Computed properties of In7N4P3 (R3m)

This crystal was modelled from Ga7N4P3 (R3m; itself made from GaN by substitution) by replacing Ga by In.

How was it computed?
PBEsol: plane-wave DFT (VASP), gave the structure
PET-MAD-S 1.6: machine-learned potential, relaxed for itself

Computing times, on virtual CPUs of a shared server
Method | k-points | One run
PBEsol (VASP) | 7×7×7 | 4.7 min on 16 CPUs
PET-MAD-S 1.6 | n/a | under 1 s on 1 CPU
One run is the wall time to compute the 14-atom cell from scratch, at fixed geometry with those k-points, plus any analysis of its bands, orbitals and charges, which differs between methods.

The formation energy's elemental references include orthorhombic P.

What does the calculation predict?
Property | Method and value
Formation energy (eV/atom) | PBEsol gives 0.056, PET-MAD-S 1.6 gives −0.064
Volume per atom (Å³) | PBEsol gives 19.33, PET-MAD-S 1.6 gives 19.49
Bulk modulus (GPa) | PET-MAD-S 1.6 gives 95

It has no band gap in PBEsol.

What is known of its stability?
At 0 K, PET-MAD-S 1.6 finds no imaginary vibration in a supercell of 56 atoms. In PBEsol it is unstable against its elements.

Where are the atoms?
Trigonal, R3m (No. 160, hexagonal axes), with a = 3.769 Å, c = 65.984 Å
N 3a (0, 0, 0.6756), 3a (0, 0, 0.3844), 3a (0, 0, 0.2583), 3a (0, 0, 0.9669)
P 3a (0, 0, 0.1008), 3a (0, 0, 0.8223), 3a (0, 0, 0.5440)
In 3a (0, 0, 0.9997), 3a (0, 0, 0.7083), 3a (0, 0, 0.4168), 3a (0, 0, 0.1385), 3a (0, 0, 0.8603), 3a (0, 0, 0.5828), 3a (0, 0, 0.2914)